Relaxed structures: MnSi

Biaxial strain was applied to MnSi in the (110) plane. Positive strain is tensile. The atoms and the rest of the lattice relaxed, so that the only stress is the imposed one.

MnSi (P213), spin-polarized, relaxed in PBEsol (GPAW):
{"group": "P2_13", "cell": {"a": 4.483}, "sites": [["Mn", "4a", 0.1128, 0.1128, 0.1128], ["Si", "4a", 0.0952, 0.5952, 0.9048]]}

MnSi (P213), -1% biaxial strain in the (110) plane, spin-polarized, relaxed in PBEsol (GPAW):
{"group": "P2_1", "cell": {"a": 4.474, "b": 4.439, "c": 4.474, "beta": 90.91}, "sites": [["Mn", "2a", 0.1127, 0.8874, 0.6374], ["Mn", "2a", 0.3883, 0.1117, 0.1368], ["Si", "2a", 0.0943, 0.4051, 0.8463], ["Si", "2a", 0.4044, 0.5958, 0.3454]]}

MnSi (P213), -0.5% biaxial strain in the (110) plane, spin-polarized, relaxed in PBEsol (GPAW):
{"group": "P2_1", "cell": {"a": 4.479, "b": 4.461, "c": 4.479, "beta": 90.45}, "sites": [["Mn", "2a", 0.1128, 0.8873, 0.6373], ["Mn", "2a", 0.3877, 0.1123, 0.137], ["Si", "2a", 0.0948, 0.4049, 0.8457], ["Si", "2a", 0.4046, 0.5955, 0.3453]]}

MnSi (P213), +0.5% biaxial strain in the (110) plane, spin-polarized, relaxed in PBEsol (GPAW):
{"group": "P2_1", "cell": {"a": 4.489, "b": 4.506, "c": 4.489, "beta": 90.44}, "sites": [["Mn", "2a", 0.1129, 0.613, 0.363], ["Mn", "2a", 0.3866, 0.3866, 0.8627], ["Si", "2a", 0.0956, 0.0953, 0.1552], ["Si", "2a", 0.405, 0.9051, 0.6548]]}

MnSi (P213), +1% biaxial strain in the (110) plane, spin-polarized, relaxed in PBEsol (GPAW):
{"group": "P2_1", "cell": {"a": 4.494, "b": 4.528, "c": 4.494, "beta": 90.88}, "sites": [["Mn", "2a", 0.1129, 0.6131, 0.3632], ["Mn", "2a", 0.3861, 0.386, 0.8626], ["Si", "2a", 0.0959, 0.0954, 0.1557], ["Si", "2a", 0.4052, 0.9055, 0.6548]]}

MnSi (P213), +1% biaxial strain in the (110) plane, other dimensions held, spin-polarized, relaxed in PBEsol (GPAW):
{"group": "P2_1", "cell": {"a": 4.506, "b": 4.528, "c": 4.506, "beta": 90.57}, "sites": [["Mn", "2a", 0.1366, 0.3867, 0.8868], ["Mn", "2a", 0.363, 0.1139, 0.3862], ["Si", "2a", 0.1549, 0.5946, 0.4052], ["Si", "2a", 0.3445, 0.9048, 0.9045]]}
